Relaxed structures: BiSb3Te6

One point defect at a time was put into BiSb3Te6: Bi-on-Sb antisite (site 2 of 3); Te vacancy (site 4 of 6); Sb interstitial. The perfect cell has 30 atoms. Its lattice was held, and the atoms relaxed.

A neutral Bi-on-Sb antisite (site 2 of 3) in BiSb3Te6 (Cm), 30-atom cell, relaxed in PBE+D3(BJ) (VASP):
30
Lattice="0.8573 0 -9.6542 7.6106 -6.3845 0.0814 -7.6106 -6.3845 -0.0814" pbc="T T T"
Te -1.182 -10.648 -9.573
Te -1.184 -6.385 -9.596
Te -1.182 -2.121 -9.573
Sb -3.454 -6.385 -7.825
Sb 4.173 -8.494 -7.701
Sb 4.173 -4.275 -7.701
Sb 0.366 -8.517 -7.626
Sb 0.366 -4.252 -7.626
Sb 7.992 -6.385 -7.508
Te -2.109 -8.497 -6.127
Te 1.626 -6.385 -6.061
Te -2.109 -4.272 -6.127
Te 1.625 -10.632 -6.037
Te 5.518 -6.384 -5.998
Te 1.625 -2.137 -6.037
Te -4.652 -6.384 -3.732
Te -0.817 -10.573 -3.588
Te 2.918 -8.509 -3.631
Te -0.774 -6.385 -3.585
Te 2.918 -4.26 -3.631
Te -0.817 -2.196 -3.588
Bi -3.258 -8.521 -1.984
Sb 0.53 -8.499 -2.018
Bi -7.089 -6.384 -2.043
Sb 0.53 -4.27 -2.018
Bi -3.258 -4.248 -1.984
Bi 4.317 -6.385 -1.886
Te 2.025 -10.614 -0.009
Te 2.016 -6.385 0.01
Te 2.025 -2.155 -0.009

A neutral Sb interstitial in BiSb3Te6 (Cm), 30-atom cell, relaxed in PBE+D3(BJ) (VASP):
31
Lattice="0.8573 0 -9.6542 7.6106 -6.3845 0.0814 -7.6106 -6.3845 -0.0814" pbc="T T T"
Te 2.917 -6.385 -9.57
Te -1.378 -10.627 -9.548
Te -1.378 -2.142 -9.548
Sb 7.832 -6.385 -8.209
Sb 0.293 -8.444 -7.862
Sb 0.293 -4.325 -7.862
Sb -3.346 -6.385 -7.687
Sb 4.125 -8.513 -7.485
Sb 4.125 -4.256 -7.485
Te 1.657 -10.634 -6.479
Te 1.657 -2.135 -6.479
Te 1.478 -6.385 -6.18
Te -1.984 -8.532 -6.079
Te -1.984 -4.237 -6.079
Te 5.181 -6.385 -5.759
Sb 8.015 -6.385 -4.745
Te -4.367 -6.384 -4.002
Te 2.779 -8.536 -3.655
Te 2.779 -4.233 -3.655
Te -0.661 -6.384 -3.429
Te -0.806 -10.63 -3.155
Te -0.806 -2.139 -3.155
Bi -3.227 -8.508 -2.217
Bi -3.227 -4.261 -2.217
Bi 4.238 -6.385 -2.017
Sb 0.609 -8.444 -1.755
Sb 0.609 -4.325 -1.755
Sb -6.94 -6.384 -1.383
Te 2.23 -10.61 -0.053
Te 2.23 -2.159 -0.053
Te -2.092 -6.385 -0.022
